Relaxed structures: HgSO4

The amount of In in HgSO4 was varied, by putting it in place of one Hg atom in cells of 48 and 24 atoms. In each cell the atoms and the lattice relaxed.

In substituting for Hg in HgSO4 (Pmn21), 12.5% In, relaxed in PBEsol:
48
Lattice="6.649 4.7649 4.8142 -6.649 4.8314 -4.88 -6.649 -4.8314 4.88" pbc="T T T"
O -3.325 6.52 -2.156
O -7.798 3.916 -1.957
O -5.443 3.982 -1.908
O -6.573 1.815 -1.539
S -6.62 3.283 -1.282
Hg -3.325 3.957 -1.31
O -6.649 3.451 0.193
O 0 3.451 0.193
O -0.001 8.231 0.186
O -4.492 0.729 0.37
O -2.157 0.729 0.37
O -4.508 5.625 0.452
O -2.141 5.625 0.452
O -11.148 0.96 0.657
O -8.799 0.96 0.657
O -3.325 2.876 0.783
S -3.325 1.426 1.044
S -3.325 6.324 1.038
Hg -6.606 0.862 1.212
Hg -0.043 0.862 1.212
S -9.974 1.694 1.225
Hg 0.002 5.646 1.19
O -3.325 1.223 2.507
O -3.325 6.296 2.518
O 3.325 5.855 2.575
O -5.5 -0.916 2.923
O -5.535 3.957 2.932
O -1.114 3.957 2.932
O -7.855 -0.849 2.972
O -7.912 3.847 2.987
O 1.263 3.847 2.987
O -6.725 -3.016 3.341
O -6.625 1.775 3.313
O -0.024 1.775 3.313
S -6.678 -1.548 3.598
Hg -3.325 -0.91 3.571
S -6.668 3.234 3.592
S 0.019 3.234 3.592
In 3.325 3.933 3.613
Hg -3.325 3.967 3.721
O 0.001 3.399 5.066
O -4.513 0.845 5.292
O -2.136 0.845 5.292
O 3.325 2.945 5.514
O -3.325 -1.699 5.724
S -3.324 1.408 6
O -3.325 2.894 5.953
Hg -0.002 0.815 6.07

In substituting for Hg in HgSO4 (Pmn21), 25% In, relaxed in PBEsol (doubtful):
24
Lattice="0 4.9992 5.0326 0 -4.7445 4.7818 6.662 -4.8718 -0.1254" pbc="T T T"
O 3.331 -1.855 0.848
S 3.331 -3.349 1.048
Hg 6.634 -3.937 1.162
O 3.331 -3.538 2.533
O 0.828 -0.667 2.851
O 5.122 -5.848 2.98
O 6.62 -7.787 3.167
O 0.042 1.957 3.417
S 6.476 -6.34 3.475
Hg 3.331 -0.813 3.508
S 0.186 3.403 3.725
In 3.331 -5.273 3.91
O 6.594 -6.159 4.941
O 0.068 3.585 5.192
O 2.166 -3.868 5.266
O 4.496 -3.868 5.266
O 2.14 1.036 5.44
O 4.522 1.036 5.44
O 3.331 -1.711 5.669
S 3.331 -3.146 5.956
Hg 0.028 1.062 6.194
O 3.331 -3.361 7.404
O 5.834 -5.411 7.633
O 1.54 -0.849 8.013
